Relaxed structures: WSTe

One point defect at a time was put into strained WSTe: Te vacancy; Li interstitial. The perfect cell has 24 atoms. Its lattice was held, and the atoms relaxed.

WSTe (P-3m1), under -2.25% of biaxial strain in the (0001) plane (on the ordered crystal's own axes), relaxed in PBE+D3(BJ) (GPAW):
{"group": "P-3m1", "cell": {"a": 3.246, "c": 13.064}, "sites": [["S", "2d", "1/3", "2/3", 0.3893], ["Te", "2d", "1/3", "2/3", 0.1242], ["W", "2d", "1/3", "2/3", 0.7268]]}

A neutral Te vacancy in WSTe (P-3m1), under -2.25% of biaxial strain in the (0001) plane (on the ordered crystal's own axes), 24-atom cell, relaxed in PBE+D3(BJ) (GPAW):
{"group": "P3m1", "cell": {"a": 6.493, "c": 13.064}, "sites": [["S", "1a", 0, 0, 0.3966], ["S", "1b", "1/3", "2/3", 0.611], ["S", "3d", 0.3341, 0.1671, 0.611], ["S", "3d", 0.5043, 0.0087, 0.3856], ["Te", "1b", "1/3", "2/3", 0.876], ["Te", "3d", 0.0014, 0.5007, 0.1249], ["Te", "3d", 0.3319, 0.1659, 0.8763], ["W", "1a", 0, 0, 0.7264], ["W", "1b", "1/3", "2/3", 0.2734], ["W", "3d", 0.311, 0.1555, 0.2723], ["W", "3d", 0.5001, 0.0002, 0.7273]]}

A neutral Li interstitial in WSTe (P-3m1), under -2.25% of biaxial strain in the (0001) plane (on the ordered crystal's own axes), 24-atom cell, relaxed in PBE+D3(BJ) (GPAW):
{"group": "P-3m1", "cell": {"a": 6.493, "c": 13.064}, "sites": [["Li", "1a", 0, 0, 0], ["S", "2d", "1/3", "2/3", 0.8868], ["S", "6i", 0.1681, 0.3362, 0.115], ["Te", "2d", "1/3", "2/3", 0.6194], ["Te", "6i", 0.1665, 0.333, 0.38], ["W", "2d", "1/3", "2/3", 0.2308], ["W", "6i", 0.1677, 0.3355, 0.7696]]}
